Computed properties of Ba2SrRuO6 (Fm-3m)

Ba2SrRuO6 was derived from Ba2SrFeO6 (Fm-3m) by replacing Fe by Ru.

Structure relaxed by r2SCAN in the program VASP. Relaxed separately: PBEsol (VASP) and the machine-learned potential PET-OMat-S.

Computing times, on virtual CPUs of a shared Intel Xeon server
Method | k-points | One run
r2SCAN (VASP) | 6×6×6 | not given
PBEsol (VASP) | 6×6×6 | not given
MS-PBEl (VASP) | 6×6×6 | not given
revTPSS (VASP) | 6×6×6 | not given
PET-OMat-S | n/a | under 1 s on 1 CPU
PBEsol+DMFT (w2dynamics) | 10×10×10 | 14 min on 8 CPUs
One run is the wall time to compute the 10-atom cell from scratch, at fixed geometry with those k-points, plus any analysis of its bands, orbitals and charges, which differs between methods. DMFT's k-points and times are for primitive cells, which can have fewer atoms, and one run covers its bands and all the iterations of its loop.

A machine-learned potential finds that this structure, once disturbed, distorts and gains at least 10 meV per atom. r2SCAN tends to overstate a metal's moments. r2SCAN often misses the gap of magnetic compounds like this one. Bulk Ba2SrRuO6 was computed with parallel spins. At its relaxed geometry under PBEsol, one antiparallel start ends within 15 meV per magnetic atom, so the true order is left open.

Formation energy (eV/atom): r2SCAN gives −2.377, PBEsol gives −2.224
Spin moment per atom (μB): r2SCAN gives 0.20, PBEsol gives 0.19
Volume per atom (Å³): r2SCAN gives 15.66, PBEsol gives 15.32, PET-OMat-S gives 16.07
Bulk modulus (GPa): r2SCAN gives 114, PBEsol gives 114, PET-OMat-S gives 102

It has no band gap in r2SCAN, and the states at the Fermi level are mainly Ru d and O p. The hybrid HSE06 in the program VASP has no result, as it failed a test of convergence. Dynamical mean-field theory (PBEsol+DMFT in w2dynamics; U = 4.8 eV and J = 0.62 eV on Ru d; a static U of 8 eV on O p) describes the paramagnet at 600 K. Such results depend on U and J, and some true Mott insulators stay metals. The paramagnet is a metal whose quasiparticles are damped, so its mass enhancement is rough. It has a mass enhancement of 2.3 and unscreened d moments of up to 1.5 μB.

At 0 K, PET-OMat-S finds it unstable, with imaginary vibration at the zone centre (down to 97i cm⁻¹).

data_Ba2SrRuO6
_symmetry_space_group_name_H-M 'Fm-3m'
_symmetry_Int_Tables_number 225
_cell_length_a 8.557
_cell_length_b 8.557
_cell_length_c 8.557
_cell_angle_alpha 90
_cell_angle_beta 90
_cell_angle_gamma 90
loop_
_atom_site_label
_atom_site_fract_x
_atom_site_fract_y
_atom_site_fract_z
O1 0 0 0.2767
Ru1 0 0 0.5
Sr1 0 0 0
Ba1 0.25 0.25 0.25